Relaxed structures: AlB5N6

One point defect at a time was put into AlB5N6: B vacancy (site 1 of 3); N vacancy (site 1 of 4). The perfect cell has 48 atoms. Its lattice was held, and the atoms relaxed.

A neutral B vacancy (site 1 of 3) in AlB5N6 (R3), 48-atom cell, spin-polarized, relaxed in PBEsol (VASP):
{"group": "R3", "cell": {"a": 9.184, "c": 12.974}, "sites": [["Al", "3a", 0, 0, 0.0143], ["Al", "9b", 0.0097, 0.5065, 0.0068], ["B", "3a", 0, 0, 0.6706], ["B", "9b", 0.0045, 0.4991, 0.332], ["B", "9b", 0.0057, 0.1668, 0.833], ["B", "9b", 0.0085, 0.6679, 0.8317], ["B", "9b", 0.1616, 0.4949, 0.8285], ["B", "9b", 0.1645, 0.8276, 0.9999], ["B", "9b", 0.1677, 0.0097, 0.5005], ["N", "3a", 0, 0, 0.1753], ["N", "3a", 0, 0, 0.5468], ["N", "3a", 0, 0, 0.8707], ["N", "9b", 0.0004, 0.1982, 0.0413], ["N", "9b", 0.0016, 0.5006, 0.2046], ["N", "9b", 0.0037, 0.5033, 0.8677], ["N", "9b", 0.0171, 0.1654, 0.7119], ["N", "9b", 0.0266, 0.6715, 0.711], ["N", "9b", 0.1672, 0.832, 0.8765], ["N", "9b", 0.1706, 0.0269, 0.3843]]}

A neutral N vacancy (site 1 of 4) in AlB5N6 (R3), 48-atom cell, spin-polarized, relaxed in PBEsol (VASP):
{"group": "R3", "cell": {"a": 9.184, "c": 12.974}, "sites": [["Al", "3a", 0, 0, 0.0186], ["Al", "9b", 0.0039, 0.5016, 0.0056], ["B", "3a", 0, 0, 0.3425], ["B", "3a", 0, 0, 0.67], ["B", "9b", 0.0029, 0.5016, 0.3315], ["B", "9b", 0.0053, 0.1649, 0.8328], ["B", "9b", 0.0086, 0.6669, 0.8304], ["B", "9b", 0.1468, 0.4791, 0.8243], ["B", "9b", 0.1661, 0.0057, 0.5], ["B", "9b", 0.168, 0.3369, 0.0004], ["N", "3a", 0, 0, 0.5458], ["N", "3a", 0, 0, 0.872], ["N", "9b", 0.0009, 0.5015, 0.2044], ["N", "9b", 0.0031, 0.501, 0.8664], ["N", "9b", 0.0206, 0.1663, 0.7118], ["N", "9b", 0.0235, 0.6681, 0.71], ["N", "9b", 0.1384, 0.4703, 0.7078], ["N", "9b", 0.1655, 0.0224, 0.3811], ["N", "9b", 0.168, 0.3364, 0.8759]]}
